Crystal record: WIrO6 (P4/mmm)

The starting structure is that of IrO3 (Pm-3m), with half of the Ir replaced by W in one ordered arrangement.

We optimised the atoms and lattice with plane-wave PBE in VASP, keeping the symmetry. For comparison we relaxed it with the machine-learned potential SevenNet-0.

Computing times, on virtual CPUs of a shared server
Method | k-points | One run
PBE (VASP) | 9×9×5 | 55 s on 2 CPUs
revTPSS (VASP) | 9×9×5 | 6.3 min on 1 CPU
SevenNet-0 | n/a | under 1 s on 1 CPU
One run is the wall time to compute the 8-atom cell from scratch, at fixed geometry with those k-points, plus any analysis of its bands, orbitals and charges, which differs between methods.

A machine-learned potential finds that this structure, once disturbed, distorts and gains at least 27 meV per atom. The density of states is a broadened average over interpolated bands, and can be 20% or more from the value at the Fermi level itself.

Property | PBE | SevenNet-0
Formation energy (eV/atom) | −1.278 | n/a
Volume per atom (Å³) | 13.84 | 14.10
Bulk modulus (GPa) | n/a | 215
Density of states at E_F (states/eV per atom) | 0.36 | n/a

It has no band gap in PBE, and the states at the Fermi level are mainly O p and Ir d.

At 0 K, SevenNet-0 finds it unstable, with imaginary vibration in a supercell of 32 atoms (down to 131i cm⁻¹).

Tetragonal, P4/mmm (No. 123), with a = 3.810 Å, c = 7.624 Å
O 2f (0, 1/2, 0), 2h (1/2, 1/2, 0.248), 2e (0, 1/2, 1/2)
W 1c (1/2, 1/2, 0)
Ir 1d (1/2, 1/2, 1/2)